Computed properties of LaYS3 (Cmcm)

This crystal was derived from LaYbS3 (Cmcm) by replacing Yb by Y.

How was it computed?
PBEsol: plane-wave DFT (VASP), gave the structure
HSE06: hybrid DFT (our DFT code), at the PBEsol geometry
r2SCAN: meta-GGA DFT (our DFT code), relaxed for itself

Computing times, on virtual CPUs of a shared AMD EPYC server
Method | k-points | One run
PBEsol (VASP) | 9×9×4 | not given
r2SCAN (our DFT code) | 9×9×4 | 76 s on 1 CPU
v2-sregTM (VASP) | 9×9×4 | not given
HISS (our DFT code) | 5×5×2 | 3.6 min on 2 CPUs
HSE06 (our DFT code) | 5×5×2 | 3.1 min on 2 CPUs
One run is the wall time to compute the 10-atom cell from scratch, at fixed geometry with those k-points, plus any analysis of its bands, orbitals and charges, which differs between methods.

The formation energy's elemental references include the S8 molecule.

What does the calculation predict?
Property | Method and value
Band gap (eV) | PBEsol gives 0.63, HSE06 gives 1.52, r2SCAN gives 1.16
Formation energy (eV/atom) | PBEsol gives −2.199, r2SCAN gives −2.508
Volume per atom (Å³) | PBEsol gives 23.57, r2SCAN gives 24.56
Bulk modulus (GPa) | r2SCAN gives 76
Harmonic-mean electron mass (m_e) | PBEsol gives 0.565, r2SCAN gives 0.580
Harmonic-mean hole mass (m_e) | PBEsol gives 0.56, r2SCAN gives 0.62

In PBEsol the gap is indirect; the valence edge is mainly S p; the conduction edge is mainly Y d and La d. The machine-learned potential SevenNet-0 has no result, as it relaxes the parent to another structure.

What is known of its stability?
At 0 K, PBEsol in our DFT code finds no imaginary vibration at the zone centre.

Where are the atoms?
The crystal is orthorhombic (Cmcm). Its primitive cell in extended XYZ format, in Å:
10
Lattice="1.9577 -6.3286 0 1.9577 6.3286 0 0 0 9.5127" pbc="T T T"
S 1.958 5.213 2.378
S 1.958 -5.213 7.135
S 1.958 -1.806 5.362
S 1.958 1.806 4.15
S 1.958 1.806 0.606
S 1.958 -1.806 8.907
La 1.958 -3.123 2.378
La 1.958 3.123 7.135
Y 0 0 0
Y 0 0 4.756

La has 8 S at 2.80 to 3.26 Å; Y has 6 S at 2.63 to 2.73 Å.